Relaxed structures: MgCd3SeTe3

Biaxial strain was applied to MgCd3SeTe3 in the (0001) plane. Positive strain is tensile. Indices refer to the conventional cell of the ordered crystal (P3m1). The atoms and the rest of the lattice relaxed, so that the only stress is the imposed one.

MgCd3SeTe3 (P3m1), relaxed in LDA (Quantum ESPRESSO):
{"group": "P3m1", "cell": {"a": 4.451, "c": 14.574}, "sites": [["Cd", "1a", 0, 0, 0.2617], ["Cd", "1c", "2/3", "1/3", 0.0034], ["Cd", "1c", "2/3", "1/3", 0.4902], ["Mg", "1a", 0, 0, 0.745], ["Se", "1a", 0, 0, 0.4405], ["Te", "1a", 0, 0, 0.9343], ["Te", "1c", "2/3", "1/3", 0.1935], ["Te", "1c", "2/3", "1/3", 0.6814]]}

MgCd3SeTe3 (P3m1), relaxed in SCAN (VASP):
{"group": "P3m1", "cell": {"a": 4.535, "c": 14.811}, "sites": [["Cd", "1a", 0, 0, 0.2615], ["Cd", "1c", "2/3", "1/3", 0.0026], ["Cd", "1c", "2/3", "1/3", 0.4908], ["Mg", "1a", 0, 0, 0.7448], ["Se", "1a", 0, 0, 0.4407], ["Te", "1a", 0, 0, 0.934], ["Te", "1c", "2/3", "1/3", 0.1934], ["Te", "1c", "2/3", "1/3", 0.6824]]}

MgCd3SeTe3 (P3m1), -1.2% biaxial strain in the (0001) plane, relaxed in HSE06 (VASP):
{"group": "P3m1", "cell": {"a": 4.494, "c": 15.004}, "sites": [["Cd", "1a", 0, 0, 0.2622], ["Cd", "1c", "2/3", "1/3", 0.0033], ["Cd", "1c", "2/3", "1/3", 0.4925], ["Mg", "1a", 0, 0, 0.746], ["Se", "1a", 0, 0, 0.4396], ["Te", "1a", 0, 0, 0.9324], ["Te", "1c", "2/3", "1/3", 0.1919], ["Te", "1c", "2/3", "1/3", 0.682]]}

MgCd3SeTe3 (P3m1), -1.2% biaxial strain in the (0001) plane, relaxed in PBEsol (VASP):
{"group": "P3m1", "cell": {"a": 4.456, "c": 14.898}, "sites": [["Cd", "1a", 0, 0, 0.2623], ["Cd", "1c", "2/3", "1/3", 0.0044], ["Cd", "1c", "2/3", "1/3", 0.4916], ["Mg", "1a", 0, 0, 0.7463], ["Se", "1a", 0, 0, 0.4393], ["Te", "1a", 0, 0, 0.9335], ["Te", "1c", "2/3", "1/3", 0.1923], ["Te", "1c", "2/3", "1/3", 0.6804]]}

MgCd3SeTe3 (P3m1), -1.2% biaxial strain in the (0001) plane, relaxed in r2SCAN (VASP):
{"group": "P3m1", "cell": {"a": 4.493, "c": 15.002}, "sites": [["Cd", "1a", 0, 0, 0.2625], ["Cd", "1c", "2/3", "1/3", 0.0036], ["Cd", "1c", "2/3", "1/3", 0.4924], ["Mg", "1a", 0, 0, 0.7458], ["Se", "1a", 0, 0, 0.4397], ["Te", "1a", 0, 0, 0.9322], ["Te", "1c", "2/3", "1/3", 0.192], ["Te", "1c", "2/3", "1/3", 0.6818]]}

MgCd3SeTe3 (P3m1), -1.2% biaxial strain in the (0001) plane, relaxed in LDA (Quantum ESPRESSO):
{"group": "P3m1", "cell": {"a": 4.397, "c": 14.73}, "sites": [["Cd", "1a", 0, 0, 0.2629], ["Cd", "1c", "2/3", "1/3", 0.0047], ["Cd", "1c", "2/3", "1/3", 0.4913], ["Mg", "1a", 0, 0, 0.7462], ["Se", "1a", 0, 0, 0.4394], ["Te", "1a", 0, 0, 0.9332], ["Te", "1c", "2/3", "1/3", 0.1922], ["Te", "1c", "2/3", "1/3", 0.6801]]}

MgCd3SeTe3 (P3m1), -2.4% biaxial strain in the (0001) plane, relaxed in HSE06 (VASP):
{"group": "P3m1", "cell": {"a": 4.44, "c": 15.149}, "sites": [["Cd", "1a", 0, 0, 0.2633], ["Cd", "1c", "2/3", "1/3", 0.0046], ["Cd", "1c", "2/3", "1/3", 0.4935], ["Mg", "1a", 0, 0, 0.747], ["Se", "1a", 0, 0, 0.4386], ["Te", "1a", 0, 0, 0.9313], ["Te", "1c", "2/3", "1/3", 0.1908], ["Te", "1c", "2/3", "1/3", 0.6808]]}

MgCd3SeTe3 (P3m1), -2.4% biaxial strain in the (0001) plane, relaxed in PBEsol (VASP):
{"group": "P3m1", "cell": {"a": 4.402, "c": 15.054}, "sites": [["Cd", "1a", 0, 0, 0.2634], ["Cd", "1c", "2/3", "1/3", 0.0057], ["Cd", "1c", "2/3", "1/3", 0.4927], ["Mg", "1a", 0, 0, 0.7475], ["Se", "1a", 0, 0, 0.4381], ["Te", "1a", 0, 0, 0.9324], ["Te", "1c", "2/3", "1/3", 0.191], ["Te", "1c", "2/3", "1/3", 0.6792]]}

MgCd3SeTe3 (P3m1), -2.4% biaxial strain in the (0001) plane, relaxed in r2SCAN (VASP):
{"group": "P3m1", "cell": {"a": 4.438, "c": 15.15}, "sites": [["Cd", "1a", 0, 0, 0.2636], ["Cd", "1c", "2/3", "1/3", 0.0048], ["Cd", "1c", "2/3", "1/3", 0.4935], ["Mg", "1a", 0, 0, 0.7469], ["Se", "1a", 0, 0, 0.4386], ["Te", "1a", 0, 0, 0.9311], ["Te", "1c", "2/3", "1/3", 0.1908], ["Te", "1c", "2/3", "1/3", 0.6807]]}

MgCd3SeTe3 (P3m1), -2.4% biaxial strain in the (0001) plane, relaxed in LDA (Quantum ESPRESSO):
{"group": "P3m1", "cell": {"a": 4.344, "c": 14.886}, "sites": [["Cd", "1a", 0, 0, 0.2641], ["Cd", "1c", "2/3", "1/3", 0.006], ["Cd", "1c", "2/3", "1/3", 0.4924], ["Mg", "1a", 0, 0, 0.7474], ["Se", "1a", 0, 0, 0.4382], ["Te", "1a", 0, 0, 0.932], ["Te", "1c", "2/3", "1/3", 0.191], ["Te", "1c", "2/3", "1/3", 0.6788]]}

MgCd3SeTe3 (P3m1), -3.6% biaxial strain in the (0001) plane, relaxed in HSE06 (VASP):
{"group": "P3m1", "cell": {"a": 4.385, "c": 15.294}, "sites": [["Cd", "1a", 0, 0, 0.2644], ["Cd", "1c", "2/3", "1/3", 0.0058], ["Cd", "1c", "2/3", "1/3", 0.4946], ["Mg", "1a", 0, 0, 0.7481], ["Se", "1a", 0, 0, 0.4375], ["Te", "1a", 0, 0, 0.9302], ["Te", "1c", "2/3", "1/3", 0.1897], ["Te", "1c", "2/3", "1/3", 0.6797]]}

MgCd3SeTe3 (P3m1), -3.6% biaxial strain in the (0001) plane, relaxed in PBEsol (VASP):
{"group": "P3m1", "cell": {"a": 4.348, "c": 15.206}, "sites": [["Cd", "1a", 0, 0, 0.2645], ["Cd", "1c", "2/3", "1/3", 0.0069], ["Cd", "1c", "2/3", "1/3", 0.4939], ["Mg", "1a", 0, 0, 0.7485], ["Se", "1a", 0, 0, 0.437], ["Te", "1a", 0, 0, 0.9313], ["Te", "1c", "2/3", "1/3", 0.1898], ["Te", "1c", "2/3", "1/3", 0.678]]}

MgCd3SeTe3 (P3m1), -3.6% biaxial strain in the (0001) plane, relaxed in r2SCAN (VASP):
{"group": "P3m1", "cell": {"a": 4.383, "c": 15.298}, "sites": [["Cd", "1a", 0, 0, 0.2647], ["Cd", "1c", "2/3", "1/3", 0.006], ["Cd", "1c", "2/3", "1/3", 0.4947], ["Mg", "1a", 0, 0, 0.748], ["Se", "1a", 0, 0, 0.4375], ["Te", "1a", 0, 0, 0.93], ["Te", "1c", "2/3", "1/3", 0.1896], ["Te", "1c", "2/3", "1/3", 0.6795]]}

MgCd3SeTe3 (P3m1), -3.6% biaxial strain in the (0001) plane, relaxed in LDA (Quantum ESPRESSO):
{"group": "P3m1", "cell": {"a": 4.291, "c": 15.042}, "sites": [["Cd", "1a", 0, 0, 0.2652], ["Cd", "1c", "2/3", "1/3", 0.0073], ["Cd", "1c", "2/3", "1/3", 0.4937], ["Mg", "1a", 0, 0, 0.7484], ["Se", "1a", 0, 0, 0.4371], ["Te", "1a", 0, 0, 0.9309], ["Te", "1c", "2/3", "1/3", 0.1898], ["Te", "1c", "2/3", "1/3", 0.6776]]}

MgCd3SeTe3 (P3m1), -3.6% biaxial strain in the (0001) plane, relaxed in SCAN (VASP):
{"group": "P3m1", "cell": {"a": 4.371, "c": 15.253}, "sites": [["Cd", "1a", 0, 0, 0.2644], ["Cd", "1c", "2/3", "1/3", 0.0065], ["Cd", "1c", "2/3", "1/3", 0.4941], ["Mg", "1a", 0, 0, 0.7481], ["Se", "1a", 0, 0, 0.4372], ["Te", "1a", 0, 0, 0.9307], ["Te", "1c", "2/3", "1/3", 0.1898], ["Te", "1c", "2/3", "1/3", 0.679]]}

MgCd3SeTe3 (P3m1), -3.6% biaxial strain in the (0001) plane, other dimensions held, relaxed in HSE06 (VASP):
{"group": "P3m1", "cell": {"a": 4.385, "c": 14.86}, "sites": [["Cd", "1a", 0, 0, 0.2636], ["Cd", "1c", "2/3", "1/3", 0.0043], ["Cd", "1c", "2/3", "1/3", 0.4933], ["Mg", "1a", 0, 0, 0.7466], ["Se", "1a", 0, 0, 0.4395], ["Te", "1a", 0, 0, 0.9308], ["Te", "1c", "2/3", "1/3", 0.1908], ["Te", "1c", "2/3", "1/3", 0.6811]]}

MgCd3SeTe3 (P3m1), -3.6% biaxial strain in the (0001) plane, other dimensions held, relaxed in PBEsol (VASP):
{"group": "P3m1", "cell": {"a": 4.348, "c": 14.745}, "sites": [["Cd", "1a", 0, 0, 0.2637], ["Cd", "1c", "2/3", "1/3", 0.0053], ["Cd", "1c", "2/3", "1/3", 0.4924], ["Mg", "1a", 0, 0, 0.747], ["Se", "1a", 0, 0, 0.4392], ["Te", "1a", 0, 0, 0.9317], ["Te", "1c", "2/3", "1/3", 0.1911], ["Te", "1c", "2/3", "1/3", 0.6796]]}

MgCd3SeTe3 (P3m1), -3.6% biaxial strain in the (0001) plane, other dimensions held, relaxed in r2SCAN (VASP):
{"group": "P3m1", "cell": {"a": 4.383, "c": 14.857}, "sites": [["Cd", "1a", 0, 0, 0.2638], ["Cd", "1c", "2/3", "1/3", 0.0046], ["Cd", "1c", "2/3", "1/3", 0.4933], ["Mg", "1a", 0, 0, 0.7465], ["Se", "1a", 0, 0, 0.4395], ["Te", "1a", 0, 0, 0.9306], ["Te", "1c", "2/3", "1/3", 0.1909], ["Te", "1c", "2/3", "1/3", 0.681]]}

MgCd3SeTe3 (P3m1), -3.6% biaxial strain in the (0001) plane, other dimensions held, relaxed in LDA (Quantum ESPRESSO):
{"group": "P3m1", "cell": {"a": 4.291, "c": 14.575}, "sites": [["Cd", "1a", 0, 0, 0.2645], ["Cd", "1c", "2/3", "1/3", 0.0053], ["Cd", "1c", "2/3", "1/3", 0.4923], ["Mg", "1a", 0, 0, 0.7467], ["Se", "1a", 0, 0, 0.4396], ["Te", "1a", 0, 0, 0.9311], ["Te", "1c", "2/3", "1/3", 0.191], ["Te", "1c", "2/3", "1/3", 0.6795]]}
